Relaxed structures: InCuHfSe3

One point defect at a time was put into InCuHfSe3: In-on-Cu antisite; Cu-on-Hf antisite. The perfect cell has 36 atoms. Its lattice was held, and the atoms relaxed.

InCuHfSe3 (Cmcm), relaxed in r2SCAN:
{"group": "Cmcm", "cell": {"a": 3.827, "b": 14.469, "c": 10.103}, "sites": [["Cu", "4c", 0, 0.4627, 0.75], ["Hf", "4a", 0, 0, 0], ["In", "4c", 0, 0.2525, 0.25], ["Se", "4c", 0, 0.0672, 0.75], ["Se", "8f", 0, 0.3732, 0.5498]]}

InCuHfSe3 (Cmcm), relaxed in r2SCAN+rVV10:
{"group": "Cmcm", "cell": {"a": 3.803, "b": 14.227, "c": 10.045}, "sites": [["Cu", "4c", 0, 0.4615, 0.75], ["Hf", "4a", 0, 0, 0], ["In", "4c", 0, 0.2523, 0.25], ["Se", "4c", 0, 0.0682, 0.75], ["Se", "8f", 0, 0.3704, 0.549]]}

A neutral In-on-Cu antisite in InCuHfSe3 (Cmcm), 36-atom cell, relaxed in r2SCAN:
{"group": "Amm2", "cell": {"a": 10.103, "b": 11.482, "c": 14.469}, "sites": [["Cu", "2b", 0.5, 0, 0.1313], ["Cu", "4d", 0, 0.1605, 0.7066], ["Cu", "4e", 0.5, 0.1718, 0.629], ["Hf", "4c", 0.2482, 0, 0.6691], ["Hf", "8f", 0.2634, 0.1752, 0.1631], ["In", "2a", 0, 0, 0.2056], ["In", "2a", 0, 0, 0.9063], ["In", "2b", 0.5, 0, 0.426], ["In", "4d", 0, 0.1713, 0.4199], ["In", "4e", 0.5, 0.1603, 0.9137], ["Se", "2a", 0, 0, 0.5979], ["Se", "2b", 0.5, 0, 0.7325], ["Se", "4c", 0.2148, 0, 0.2953], ["Se", "4c", 0.3003, 0, 0.0414], ["Se", "4d", 0, 0.1764, 0.096], ["Se", "4e", 0.5, 0.1673, 0.2394], ["Se", "8f", 0.2013, 0.1675, 0.7945], ["Se", "8f", 0.3014, 0.1637, 0.5373]]}

A neutral In-on-Cu antisite in InCuHfSe3 (Cmcm), 36-atom cell, relaxed in PBEsol:
{"group": "Amm2", "cell": {"a": 9.918, "b": 11.271, "c": 14.136}, "sites": [["Cu", "2b", 0.5, 0, 0.1323], ["Cu", "4d", 0, 0.1612, 0.706], ["Cu", "4e", 0.5, 0.171, 0.6298], ["Hf", "4c", 0.2485, 0, 0.6686], ["Hf", "8f", 0.2615, 0.1748, 0.1638], ["In", "2a", 0, 0, 0.2033], ["In", "2a", 0, 0, 0.9079], ["In", "2b", 0.5, 0, 0.427], ["In", "4d", 0, 0.169, 0.4134], ["In", "4e", 0.5, 0.1612, 0.9187], ["Se", "2a", 0, 0, 0.5934], ["Se", "2b", 0.5, 0, 0.7367], ["Se", "4c", 0.217, 0, 0.3004], ["Se", "4c", 0.2995, 0, 0.0374], ["Se", "4d", 0, 0.179, 0.09], ["Se", "4e", 0.5, 0.1669, 0.2437], ["Se", "8f", 0.2019, 0.1669, 0.7991], ["Se", "8f", 0.3007, 0.164, 0.533]]}

A neutral Cu-on-Hf antisite in InCuHfSe3 (Cmcm), 36-atom cell, spin-polarized, relaxed in r2SCAN:
{"group": "C2/m", "cell": {"a": 14.469, "b": 11.482, "c": 10.103, "beta": 90.0}, "sites": [["Cu", "2a", 0, 0, 0], ["Cu", "4i", 0.0354, 0.5, 0.2467], ["Cu", "8j", 0.0338, 0.1709, 0.2577], ["Hf", "2c", 0, 0, 0.5], ["Hf", "4g", 0, 0.3273, 0], ["Hf", "4h", 0, 0.3344, 0.5], ["In", "4i", 0.2445, 0, 0.2762], ["In", "8j", 0.2385, 0.1677, 0.7992], ["Se", "4i", 0.065, 0, 0.753], ["Se", "4i", 0.1253, 0.5, 0.4459], ["Se", "4i", 0.126, 0.5, 0.0497], ["Se", "8j", 0.0698, 0.3343, 0.7504], ["Se", "8j", 0.1263, 0.1679, 0.0584], ["Se", "8j", 0.1271, 0.1675, 0.4517]]}

A neutral Cu-on-Hf antisite in InCuHfSe3 (Cmcm), 36-atom cell, spin-polarized, relaxed in PBEsol:
{"group": "C2/m", "cell": {"a": 14.136, "b": 11.271, "c": 9.918, "beta": 90.0}, "sites": [["Cu", "2a", 0, 0, 0], ["Cu", "4i", 0.0341, 0.5, 0.2478], ["Cu", "8j", 0.0342, 0.1718, 0.2574], ["Hf", "2c", 0, 0, 0.5], ["Hf", "4g", 0, 0.3259, 0], ["Hf", "4h", 0, 0.334, 0.5], ["In", "4i", 0.2411, 0, 0.2572], ["In", "8j", 0.2483, 0.167, 0.7769], ["Se", "4i", 0.0682, 0, 0.7545], ["Se", "4i", 0.1293, 0.5, 0.0489], ["Se", "4i", 0.1306, 0.5, 0.4459], ["Se", "8j", 0.0742, 0.3343, 0.7501], ["Se", "8j", 0.1299, 0.1652, 0.0571], ["Se", "8j", 0.1319, 0.1679, 0.4527]]}

A neutral Cu-on-Hf antisite in InCuHfSe3 (Cmcm), 36-atom cell, spin-polarized, relaxed in r2SCAN+rVV10:
{"group": "C2/m", "cell": {"a": 14.227, "b": 11.409, "c": 10.045, "beta": 90.0}, "sites": [["Cu", "2a", 0, 0, 0], ["Cu", "4i", 0.0358, 0.5, 0.2475], ["Cu", "8j", 0.0347, 0.171, 0.2568], ["Hf", "2c", 0, 0, 0.5], ["Hf", "4g", 0, 0.3264, 0], ["Hf", "4h", 0, 0.3341, 0.5], ["In", "4i", 0.2435, 0, 0.2641], ["In", "8j", 0.2418, 0.1669, 0.7885], ["Se", "4i", 0.0668, 0, 0.7528], ["Se", "4i", 0.1282, 0.5, 0.0491], ["Se", "4i", 0.1284, 0.5, 0.4463], ["Se", "8j", 0.0714, 0.3343, 0.7503], ["Se", "8j", 0.1289, 0.167, 0.0573], ["Se", "8j", 0.1299, 0.1677, 0.4517]]}
